Computed properties of Ag7Al (Pmmm)

The starting structure is a calculated one from the Alexandria database (agm003264444).

Method
VASP relaxed the cell in r2SCAN, with PBE PAW potentials (Al, Ag), a 450 eV cutoff, Gaussian smearing of 0.1 eV. A copy was also relaxed with PBEsol (VASP), the machine-learned potential PET-OMAD-S and LAK (VASP).

Computing times, on virtual CPUs of a shared Intel Xeon server
Method | k-points | One run
r2SCAN (VASP) | 12×6×5 | 4.6 min on 2 CPUs
PBEsol (VASP) | 12×6×5 | 2.3 min on 1 CPU
LAK (VASP) | 12×6×5 | 5.6 min on 6 CPUs
HSE06 (VASP) | 10×6×4 | 44 min on 16 CPUs
HSE12s (VASP) | 10×6×4 | 47 min on 16 CPUs
PET-OMAD-S | n/a | under 1 s on 1 CPU
One run is the wall time to compute the 8-atom cell from scratch, at fixed geometry with those k-points, plus any analysis of its bands, orbitals and charges, which differs between methods. HSE06 (VASP) takes its exact exchange from every second k-point along each axis. HSE12s (VASP) takes its exact exchange from every second k-point along each axis.

The density of states is a broadened average over interpolated bands, and can be 20% or more from the value at the Fermi level itself.

Structure
The crystal is orthorhombic (Pmmm). Its primitive cell in extended XYZ format, in Å:
8
Lattice="2.9463 0 0 0 5.8051 0 0 0 7.9624" pbc="T T T"
Al 0 2.903 3.981
Ag 0 0 0
Ag 0 0 3.981
Ag 0 2.903 0
Ag 1.473 1.48 2.042
Ag 1.473 4.325 5.92
Ag 1.473 4.325 2.042
Ag 1.473 1.48 5.92

Properties
Property | r2SCAN | PBEsol | PET-OMAD-S | LAK
Formation energy (eV/atom) | −0.016 | −0.042 | −0.033 | 0.029
Volume per atom (Å³) | 17.02 | 16.46 | 16.45 | 18.76
Bulk modulus (GPa) | 107 | 118 | 112 | n/a
Density of states at E_F (states/eV per atom) | 0.26 | 0.27 | n/a | 0.28
Shear modulus (GPa) | 29 | 31 | 37 | n/a
Debye temperature from elasticity (K) | 228 | 235 | 255 | n/a
Highest phonon at Γ (cm⁻¹) | n/a | 225 | 223 | n/a

It has no band gap in r2SCAN, and the states at the Fermi level are mainly Ag d and Ag p. It has none in HSE06 or HSE12s either.

Stability
At 0 K, PBEsol finds no imaginary vibration at the zone centre.